Cd2In3GaS8 (C2)

This crystal was modelled from CdIn2Te4 (I-4) by replacing Te by S, then rearranging the Cd and In atoms into a pattern of space group Ama2, then replacing 25% of the In by Ga in an ordered pattern.

Method
VASP relaxed the cell in r2SCAN, with PBE PAW potentials (S, Ga_d, Cd, In_d), a 450 eV cutoff, Gaussian smearing of 0.02 eV. That geometry also served for the hybrid PBE0 (VASP).

Computing times, on virtual CPUs of a shared Intel Xeon server
Method | k-points | One run
r2SCAN (VASP) | 3×4×4 | not given
r2SCAN (GPAW) | 3×4×4 | 11 min on 4 CPUs
r2SCAN+D3(BJ) (GPAW) | 3×4×4 | 9.8 min on 4 CPUs
PBE0 (VASP) | 2×2×2 | not given
One run is the wall time to compute the 14-atom cell from scratch, at fixed geometry with those k-points, plus any analysis of its bands, orbitals and charges, which differs between methods.

The formation energy's elemental references include the S8 molecule.

Structure
The crystal is monoclinic (C2). Its primitive cell in POSCAR format:
Cd2In3GaS8
1.0
5.5803 -5.5746 0
2.8073 2.8045 5.6444
-2.8073 -2.8045 5.6444
Cd Ga In S
2 1 3 8
Direct
0 0.0051 0.0051
0.5 0.0046 0.0046
0.5 0.4957 0.4957
0 0.4924 0.4924
0.2584 0.4769 0.0206
0.7416 0.0206 0.4769
0.2644 0.6196 0.6258
0.7496 0.1706 0.1063
0.0092 0.1137 0.6138
0.514 0.6102 0.1449
0.9908 0.6138 0.1137
0.486 0.1449 0.6102
0.7356 0.6258 0.6196
0.2504 0.1063 0.1706

Properties
Band gap (eV): r2SCAN gives 1.40, PBE0 gives 2.72
Formation energy (eV/atom): r2SCAN gives −0.759
Volume per atom (Å³): r2SCAN gives 25.24
Harmonic-mean electron mass (m_e): r2SCAN gives 0.226

In r2SCAN the gap is direct in this ordered cell; the valence edge is mainly S p; the conduction edge is mainly In s, S s and S p.

Stability
At 0 K, the machine-learned potential PET-MAD-S 1.6 finds no imaginary vibration in a supercell of 56 atoms. Its r2SCAN energy of mixing from CdIn2S4 and CdGa2S4 in the Ama2 structure is +4 meV/atom.